Crystal record: Ba3Zn11 (Immm)

Ba3Zn11 was modelled from Ca3Zn11 (Immm) by replacing Ca by Ba.

How was it computed?
Structure relaxed by PBEsol in a DFT program. Relaxed separately: the hybrid HSE06.

Computing times, on virtual CPUs of a shared AMD EPYC server
Method | k-points | One run
PBEsol | 8×8×8 | 1.7 min on 2 CPUs
HSE06 | 8×8×8 | 2.1 min on 16 CPUs
One run is the wall time to compute the 14-atom cell from scratch, at fixed geometry with those k-points, plus any analysis of its bands, orbitals and charges, which differs between methods.

HSE06 tends to make a metal's bands too wide and its moments too large, so a GGA is often nearer to measurement. The density of states is a broadened average over interpolated bands, and can be 20% or more from the value at the Fermi level itself.

Where are the atoms?
Orthorhombic, Immm (No. 71), with a = 4.543 Å, b = 9.378 Å, c = 13.674 Å
Ba 2a (0, 0, 0), 4i (0, 0, 0.2926)
Zn 2d (0, 1/2, 0), 4h (0, 0.182, 1/2), 8l (0, 0.291, 0.1261), 8l (0, 0.349, 0.3422)

What does the calculation predict?
Property | PBEsol | HSE06
Formation energy (eV/atom) | −0.133 | −0.143
Volume per atom (Å³) | 20.81 | 22.71
Bulk modulus (GPa) | 46 | n/a
Density of states within 0.4 eV of E_F (states/eV per atom) | 0.48 | 0.41
Shear modulus (GPa) | 18 | n/a
Debye temperature from elasticity (K) | 202 | n/a

It has no band gap in PBEsol. It has none in HSE06 either. r2SCAN in a DFT program has no result, as it relaxes the crystal to another structure. The machine-learned potential SevenNet-0 has no result, as it relaxes the crystal to another structure.

What is known of its stability?
At 0 K, PBEsol finds no imaginary vibration at the zone centre.